Relaxed structures: Ta4MnSi

Films of Ta4MnSi with (101) faces were cut to different thicknesses. Each has the bulk's composition, and bare surfaces. Indices refer to the conventional cell of the ordered crystal (P4/mcc). The in-plane lattice was held at the bulk's, and all atoms relaxed.

Ta4MnSi (P4/mcc), relaxed in PBEsol (VASP):
{"group": "P4/mcc", "cell": {"a": 6.173, "c": 4.982}, "sites": [["Mn", "2a", 0, 0, 0.25], ["Si", "2c", 0.5, 0.5, 0.25], ["Ta", "8m", 0.1537, 0.3317, 0]]}

The (101) surface of Ta4MnSi (P4/mcc), 3.9 Å film, relaxed in r2SCAN (VASP):
12
Lattice="6.2096 0 0 0 7.979 0 0 0 15.685" pbc="T T F"
Si 3.158 1.785 6.339
Ta 5.268 3.337 6.776
Ta 2.393 7.099 6.835
Mn 6.051 5.958 6.98
Ta 2.053 4.068 7.202
Ta 4.932 0.261 7.581
Ta 1.278 1.423 8.104
Ta 4.157 5.595 8.483
Mn 0.159 3.705 8.705
Ta 3.816 2.564 8.85
Ta 0.942 6.326 8.909
Si 3.052 7.878 9.346

The (101) surface of Ta4MnSi (P4/mcc), 3.9 Å film, relaxed in PBEsol (VASP):
12
Lattice="6.1732 0 0 0 7.933 0 0 0 15.685" pbc="T T F"
Si 3.134 1.77 6.342
Ta 5.256 3.315 6.781
Ta 2.395 7.053 6.852
Mn 6.008 5.905 6.976
Ta 2.047 4.057 7.205
Ta 4.913 0.255 7.567
Ta 1.26 1.419 8.118
Ta 4.126 5.55 8.48
Mn 0.165 3.702 8.709
Ta 3.778 2.554 8.833
Ta 0.917 6.292 8.904
Si 3.039 7.837 9.343

The (101) surface of Ta4MnSi (P4/mcc), 5.8 Å film, relaxed in r2SCAN (VASP):
18
Lattice="6.2096 0 0 0 7.979 0 0 0 17.6237" pbc="T T F"
Si 3.106 1.606 6.743
Ta 2.125 7.007 6.677
Ta 5.106 3.507 6.83
Mn 0.182 5.701 6.774
Ta 2.056 4.11 7.281
Ta 5.232 7.951 7.387
Ta 0.941 1.651 8.484
Ta 4.082 5.638 8.465
Si 3.028 0.055 8.812
Mn 0.093 4.045 8.812
Ta 0.941 6.438 9.14
Ta 4.082 2.451 9.159
Ta 5.232 0.138 10.237
Ta 2.056 3.979 10.342
Ta 5.106 4.582 10.793
Ta 2.125 1.082 10.946
Mn 0.182 2.388 10.85
Si 3.106 6.483 10.881

The (101) surface of Ta4MnSi (P4/mcc), 5.8 Å film, relaxed in PBEsol (VASP):
18
Lattice="6.1732 0 0 0 7.933 0 0 0 17.6237" pbc="T T F"
Si 3.089 1.587 6.739
Ta 2.128 6.941 6.698
Ta 5.061 3.487 6.826
Mn 0.165 5.653 6.789
Ta 2.058 4.068 7.302
Ta 5.212 7.887 7.391
Ta 0.938 1.641 8.463
Ta 4.054 5.601 8.472
Si 3.015 0.055 8.812
Mn 0.073 4.021 8.812
Ta 4.054 2.441 9.151
Ta 0.938 6.402 9.16
Ta 5.212 0.155 10.232
Ta 2.058 3.974 10.322
Mn 0.165 2.389 10.835
Ta 5.061 4.556 10.798
Ta 2.128 1.102 10.926
Si 3.089 6.455 10.885

The (101) surface of Ta4MnSi (P4/mcc), 7.8 Å film, relaxed in r2SCAN (VASP):
24
Lattice="6.2096 0 0 0 7.979 0 0 0 19.5623" pbc="T T F"
Ta 2.125 7.041 6.66
Si 3.102 1.637 6.779
Ta 5.111 3.453 6.815
Mn 0.188 5.734 6.759
Ta 2.05 4.13 7.288
Ta 5.246 7.973 7.271
Ta 0.944 1.596 8.485
Ta 4.143 5.631 8.464
Mn 0.09 3.974 8.709
Si 3.118 0.083 8.82
Ta 0.961 6.455 9.104
Ta 4.15 2.51 9.202
Ta 2.059 4.005 10.361
Ta 5.248 0.061 10.459
Si 3.092 6.433 10.743
Mn 6.12 2.541 10.854
Ta 2.066 0.884 11.099
Ta 5.266 4.919 11.077
Ta 4.16 2.385 12.275
Ta 0.964 6.521 12.292
Ta 1.099 3.063 12.747
Mn 6.022 0.781 12.804
Si 3.108 4.878 12.784
Ta 4.084 7.454 12.902

The (101) surface of Ta4MnSi (P4/mcc), 7.8 Å film, relaxed in PBEsol (VASP):
24
Lattice="6.1732 0 0 0 7.933 0 0 0 19.5623" pbc="T T F"
Ta 2.144 6.971 6.686
Si 3.081 1.616 6.781
Ta 5.078 3.428 6.83
Mn 0.175 5.686 6.761
Ta 2.046 4.086 7.321
Ta 5.226 7.911 7.28
Ta 0.941 1.583 8.485
Ta 4.127 5.601 8.469
Mn 0.074 3.966 8.728
Si 3.103 0.086 8.825
Ta 0.958 6.418 9.114
Ta 4.117 2.498 9.203
Ta 5.215 0.06 10.448
Ta 2.056 3.98 10.359
Si 3.071 6.392 10.737
Mn 6.099 2.512 10.834
Ta 2.046 0.877 11.093
Ta 5.232 4.895 11.077
Ta 4.127 2.392 12.241
Ta 0.948 6.5 12.283
Ta 1.095 3.05 12.732
Mn 5.998 0.791 12.802
Si 3.092 4.861 12.781
Ta 4.03 7.44 12.876
